Crystal record: MnAlSn (P4/nmm)

This crystal was modelled from MnAlGe (P4/nmm) by replacing Ge by Sn.

How was it computed?
Structure relaxed by PBEsol in the program GPAW. Also run on that structure: all-electron LDA (FLEUR). Relaxed separately: the machine-learned potential SevenNet-l3i5 and PBE (VASP).

Computing times, on virtual CPUs of a shared server
Method | k-points | One run
PBEsol (GPAW) | 10×10×6 | 2.3 min on 8 CPUs
PBE (VASP) | 10×10×6 | not given
LDA (FLEUR) | 10×10×6 | not given
SevenNet-l3i5 | n/a | under 1 s on 1 CPU
One run is the wall time to compute the 6-atom cell from scratch, at fixed geometry with those k-points, plus any analysis of its bands, orbitals and charges, which differs between methods.

The density of states is a broadened average over interpolated bands, and can be 20% or more from the value at the Fermi level itself. The formation energy's elemental references include antiferromagnetic fcc Mn. Bulk MnAlSn was computed with parallel spins. At its relaxed geometry under PBEsol, one antiparallel start ends about 205 meV per magnetic atom higher, and no other order was tried.

Where are the atoms?
The crystal is tetragonal (P4/nmm). Its primitive cell in POSCAR format:
MnAlSn
1.0
0 2.8709 -2.8709
0 2.8709 2.8709
6.1274 0 0
Al Mn Sn
2 2 2
Direct
0 0.5 0.7445
0.5 0 0.2555
0.5 0.5 0
0 0 0
0.5 0 0.7021
0 0.5 0.2979

What is known of its stability?
At 0 K, SevenNet-l3i5 finds no imaginary vibration in a supercell of 48 atoms.

What does the calculation predict?
Property | Method and value
Formation energy (eV/atom) | PBEsol gives −0.093, SevenNet-l3i5 gives −0.144, PBE gives −0.081
Spin moment per atom (μB) | PBEsol gives 0.62, PBE gives 0.72, LDA gives 0.56
Volume per atom (Å³) | PBEsol gives 16.83, SevenNet-l3i5 gives 17.10, PBE gives 17.63
Bulk modulus (GPa) | SevenNet-l3i5 gives 65
Density of states at E_F (states/eV per atom) | PBEsol gives 0.62, PBE gives 0.48, LDA gives 0.70

It has no band gap in PBEsol, and the states at the Fermi level are mainly Mn d.